Relaxed structures: InSb

The outermost plane of Sb on both faces of a (110) film of InSb was replaced by P, As or Bi. The film has 10 atoms in its cell. They relaxed, at the in-plane lattice that an earlier step gave it.

A (110) film of InSb, about 11 Å thick, relaxed in LDA (VASP):
10
Lattice="6.4609 0 0 0 4.5685 0 0 0 22.1346" pbc="T T F"
Sb 1.513 0 6.224
In 2.867 2.284 7.051
In 0.181 0 8.705
Sb 5.013 2.284 8.801
Sb 1.722 0 11.067
In 3.359 2.284 11.067
Sb 5.013 2.284 13.334
In 0.181 0 13.429
In 2.867 2.284 15.083
Sb 1.513 0 15.91

A (110) film of InSb, about 11 Å thick, with P for the outermost Sb, relaxed in LDA (VASP):
10
Lattice="6.4609 0 0 0 4.5685 0 0 0 22.6866" pbc="T T F"
P 1.613 0 6.88
In 2.71 2.284 7.459
In 0.196 0 8.979
Sb 5.023 2.284 9.032
Sb 1.742 0 11.343
In 3.403 2.284 11.343
In 0.196 0 13.707
Sb 5.023 2.284 13.654
In 2.71 2.284 15.227
P 1.613 0 15.806

A (110) film of InSb, about 11 Å thick, with As for the outermost Sb, relaxed in LDA (VASP):
10
Lattice="6.4609 0 0 0 4.5685 0 0 0 22.6866" pbc="T T F"
As 1.572 0 6.745
In 2.758 2.284 7.413
In 0.194 0 8.984
Sb 5.021 2.284 9.044
Sb 1.743 0 11.343
In 3.395 2.284 11.343
Sb 5.021 2.284 13.642
In 0.194 0 13.703
In 2.758 2.284 15.274
As 1.572 0 15.942

A (110) film of InSb, about 11 Å thick, with Bi for the outermost Sb, relaxed in LDA (VASP):
10
Lattice="6.4609 0 0 0 4.5685 0 0 0 22.6866" pbc="T T F"
Bi 1.48 0 6.398
In 2.905 2.284 7.295
In 0.183 0 8.979
Sb 5.012 2.284 9.087
Sb 1.718 0 11.343
In 3.349 2.284 11.343
Sb 5.012 2.284 13.6
In 0.183 0 13.707
In 2.905 2.284 15.392
Bi 1.48 0 16.289
